Relaxed structures: ScGaAl2N4

In ScGaAl2N4, every Ga atom was replaced by B, Y or In. Each began in the structure of ScGaAl2N4, and the atoms and the lattice relaxed within its symmetry.

ScGaAl2N4 (Pm), relaxed in PBE (VASP):
{"group": "Pm", "cell": {"a": 5.124, "b": 3.245, "c": 5.698, "beta": 90.1}, "sites": [["Al", "1a", 0.9995, 0, 0.3259], ["Al", "1b", 0.5042, 0.5, 0.1684], ["Ga", "1b", 0.0002, 0.5, 0.8408], ["N", "1a", 0.0939, 0, 0.6555], ["N", "1a", 0.6272, 0, 0.3113], ["N", "1b", 0.1269, 0.5, 0.1759], ["N", "1b", 0.618, 0.5, 0.8575], ["Sc", "1a", 0.5101, 0, 0.6647]]}

ScYAl2N4 (Pm), relaxed in PBE (VASP):
{"group": "Pm", "cell": {"a": 5.087, "b": 3.368, "c": 6.099, "beta": 90.7}, "sites": [["Al", "1a", 0.0128, 0, 0.6638], ["Al", "1b", 0.508, 0.5, 0.8309], ["N", "1a", 0.094, 0, 0.3629], ["N", "1a", 0.6394, 0, 0.7035], ["N", "1b", 0.1402, 0.5, 0.7857], ["N", "1b", 0.5582, 0.5, 0.152], ["Sc", "1a", 0.5093, 0, 0.3576], ["Y", "1b", 0.0181, 0.5, 0.1435]]}

ScInAl2N4 (Pm), held on the lattice of ScGaAl2N4, relaxed in PBE (VASP):
{"group": "Pm", "cell": {"a": 5.124, "b": 3.245, "c": 5.698, "beta": 90.1}, "sites": [["Al", "1a", 0.0014, 0, 0.328], ["Al", "1b", 0.5051, 0.5, 0.1713], ["In", "1b", 0.0043, 0.5, 0.8488], ["N", "1a", 0.1056, 0, 0.6367], ["N", "1a", 0.6353, 0, 0.3038], ["N", "1b", 0.1361, 0.5, 0.2021], ["N", "1b", 0.585, 0.5, 0.8551], ["Sc", "1a", 0.5071, 0, 0.6541]]}
